Relaxed structures: MgSiAs2

Films of MgSiAs2 with (010) faces were cut to different thicknesses. Each has the bulk's composition, and bare surfaces. The in-plane lattice was held at the bulk's, and all atoms relaxed.

The (010) surface of MgSiAs2 (Pna21), 4.2 Å film, relaxed in PBE (VASP):
8
Lattice="6.6684 0 0 0 6.9215 0 0 0 15.3721" pbc="T T F"
As 0.819 0.725 6.114
As 4.467 2.889 6.71
Si 0.067 2.531 7.241
Mg 3.009 0.821 7.501
Mg 6.343 6.101 7.871
Si 3.401 4.391 8.131
As 1.133 4.033 8.662
As 4.153 6.196 9.258

The (010) surface of MgSiAs2 (Pna21), 8.4 Å film, relaxed in PBE (VASP):
16
Lattice="6.6684 0 0 0 6.9215 0 0 0 19.5608" pbc="T T F"
As 0.633 0.64 6.165
As 4.4 3.151 6.688
Mg 3.063 0.913 7.042
Si 6.583 2.482 7.241
Mg 0.1 6.435 8.533
Si 3.453 3.897 8.738
As 1.031 3.96 8.67
As 4.13 6.208 8.838
As 4.13 2.747 10.723
Si 3.453 0.436 10.823
As 1.031 0.499 10.89
Mg 0.1 2.974 11.028
Si 6.583 5.943 12.32
Mg 3.063 4.374 12.518
As 4.4 6.612 12.873
As 0.633 4.101 13.395

The (010) surface of MgSiAs2 (Pna21), 12.6 Å film, relaxed in PBE (VASP):
24
Lattice="6.6684 0 0 0 6.9215 0 0 0 23.7496" pbc="T T F"
As 0.61 0.53 6.179
As 4.378 3.095 6.709
Mg 3.03 0.858 7.076
Si 6.566 2.396 7.21
As 1.029 3.918 8.567
Mg 0.034 6.357 8.552
Si 3.437 3.851 8.759
As 4.079 6.168 8.91
As 4.135 2.701 10.729
Mg 0.109 2.88 10.847
As 0.974 0.395 10.872
Si 3.373 0.434 10.864
Mg 3.443 4.042 12.903
Si 0.039 6.488 12.886
As 4.308 6.527 12.878
As 0.801 4.221 13.02
As 0.745 0.753 14.84
Si 0.103 3.07 14.99
Mg 3.369 0.564 15.198
As 4.363 3.003 15.182
Si 3.232 4.526 16.54
Mg 6.364 6.064 16.674
As 1.044 3.827 17.04
As 3.944 6.391 17.571
